Relaxed structures: BiSbAs2O10

Biaxial strain was applied to BiSbAs2O10 in the (100) plane. Positive strain is tensile. Indices refer to the conventional cell of the ordered crystal (P-1). The atoms and the rest of the lattice relaxed, so that the only stress is the imposed one.

BiSbAs2O10 (P-1), -2% biaxial strain in the (100) plane, relaxed in PBE (VASP):
{"group": "P-1", "cell": {"a": 5.559, "b": 5.651, "c": 7.251, "alpha": 107.41, "beta": 103.06, "gamma": 102.47}, "sites": [["As", "2i", 0.337, 0.6861, 0.7431], ["Bi", "1b", 0, 0, 0.5], ["O", "2i", 0.084, 0.8881, 0.2305], ["O", "2i", 0.0929, 0.6835, 0.8553], ["O", "2i", 0.265, 0.3809, 0.5654], ["O", "2i", 0.3447, 0.9059, 0.6222], ["O", "2i", 0.371, 0.2357, 0.0729], ["Sb", "1a", 0, 0, 0]]}

BiSbAs2O10 (P-1), -1% biaxial strain in the (100) plane, relaxed in PBE (VASP):
{"group": "P-1", "cell": {"a": 5.547, "b": 5.708, "c": 7.325, "alpha": 107.41, "beta": 103.31, "gamma": 102.71}, "sites": [["As", "2i", 0.333, 0.6863, 0.7441], ["Bi", "1b", 0, 0, 0.5], ["O", "2i", 0.0844, 0.8941, 0.232], ["O", "2i", 0.0898, 0.6845, 0.8563], ["O", "2i", 0.2633, 0.3826, 0.5699], ["O", "2i", 0.3423, 0.9015, 0.6217], ["O", "2i", 0.3731, 0.2324, 0.0716], ["Sb", "1a", 0, 0, 0]]}

BiSbAs2O10 (P-1), +1% biaxial strain in the (100) plane, relaxed in PBE (VASP):
{"group": "P-1", "cell": {"a": 5.529, "b": 5.824, "c": 7.473, "alpha": 107.41, "beta": 103.81, "gamma": 103.23}, "sites": [["As", "2i", 0.3252, 0.6872, 0.7454], ["Bi", "1b", 0, 0, 0.5], ["O", "2i", 0.0848, 0.9046, 0.2346], ["O", "2i", 0.0852, 0.6875, 0.8585], ["O", "2i", 0.2576, 0.3871, 0.5767], ["O", "2i", 0.3388, 0.8961, 0.6225], ["O", "2i", 0.3769, 0.2272, 0.0706], ["Sb", "1a", 0, 0, 0]]}

BiSbAs2O10 (P-1), +2% biaxial strain in the (100) plane, relaxed in PBE (VASP):
{"group": "P-1", "cell": {"a": 5.521, "b": 5.881, "c": 7.547, "alpha": 107.41, "beta": 104.04, "gamma": 103.49}, "sites": [["As", "2i", 0.3215, 0.6878, 0.7458], ["Bi", "1b", 0, 0, 0.5], ["O", "2i", 0.0832, 0.6892, 0.8594], ["O", "2i", 0.0849, 0.9092, 0.2357], ["O", "2i", 0.254, 0.3895, 0.5793], ["O", "2i", 0.3375, 0.8944, 0.6235], ["O", "2i", 0.3786, 0.2252, 0.0705], ["Sb", "1a", 0, 0, 0]]}

BiSbAs2O10 (P-1), +2% biaxial strain in the (100) plane, other dimensions held, relaxed in PBE (VASP):
{"group": "P-1", "cell": {"a": 5.553, "b": 5.881, "c": 7.547, "alpha": 107.41, "beta": 103.78, "gamma": 103.2}, "sites": [["As", "2i", 0.3243, 0.6876, 0.7456], ["Bi", "1b", 0, 0, 0.5], ["O", "2i", 0.0826, 0.9076, 0.2346], ["O", "2i", 0.0886, 0.6916, 0.8612], ["O", "2i", 0.2544, 0.3885, 0.5798], ["O", "2i", 0.336, 0.8928, 0.6218], ["O", "2i", 0.3768, 0.2265, 0.074], ["Sb", "1a", 0, 0, 0]]}
